Computed properties of In5Sb3Se3 (Pmm2)

This crystal was built from Al5Sb3Se3 (Pmm2) by replacing Al by In.

Structure relaxed by HSE06 in our DFT code. Relaxed separately: r2SCAN (our DFT code) and r2SCAN+SOC (our DFT code).

Computing times, on virtual CPUs of a shared AMD EPYC server
Method | k-points | One run
HSE06 (our DFT code) | 6×2×4 | 94 s on 4 CPUs
r2SCAN (our DFT code) | 6×2×4 | 91 s on 1 CPU
r2SCAN+SOC (our DFT code) | 6×2×4 | 2.3 min on 2 CPUs
PBE0 (our DFT code) | 5×2×3 | 95 s on 2 CPUs
One run is the wall time to compute the 11-atom cell from scratch, at fixed geometry with those k-points, plus any analysis of its bands, orbitals and charges, which differs between methods. Semilocal runs correct the energies, forces and stresses of PBE0 (our DFT code) for a coarse k-mesh, and a single run's time leaves them out.

Property | Method and value
Band gap (eV) | HSE06 gives 0.56, r2SCAN gives 0.27, r2SCAN+SOC gives 0.22
Formation energy (eV/atom) | HSE06 gives −0.384, r2SCAN gives −0.408, r2SCAN+SOC gives −0.411
Volume per atom (Å³) | HSE06 gives 34.45, r2SCAN gives 34.29, r2SCAN+SOC gives 34.27

PBE0 typically makes a semiconductor's gap 0.5 eV too wide. The hybrid PBE0 in our DFT code disagrees on the band gap, giving 1.14 eV. LDA in the program VASP disagrees on the formation energy, giving −0.213 eV/atom. r2SCAN-L in the program VASP has no result, as it failed a test of convergence.

At 0 K, PBEsol in our DFT code finds no imaginary vibration at the zone centre.

data_In5Sb3Se3
_symmetry_space_group_name_H-M 'Pmm2'
_symmetry_Int_Tables_number 25
_cell_length_a 4.45
_cell_length_b 13.296
_cell_length_c 6.405
_cell_angle_alpha 90
_cell_angle_beta 90
_cell_angle_gamma 90
loop_
_atom_site_label
_atom_site_fract_x
_atom_site_fract_y
_atom_site_fract_z
In1 0 0 0.0026
In2 0 0.3472 0.0438
In3 0.5 0.1783 0.5074
Se1 0 0.5 0.8097
Se2 0.5 0.3446 0.2853
Sb1 0.5 0 0.2671
Sb2 0 0.1796 0.7714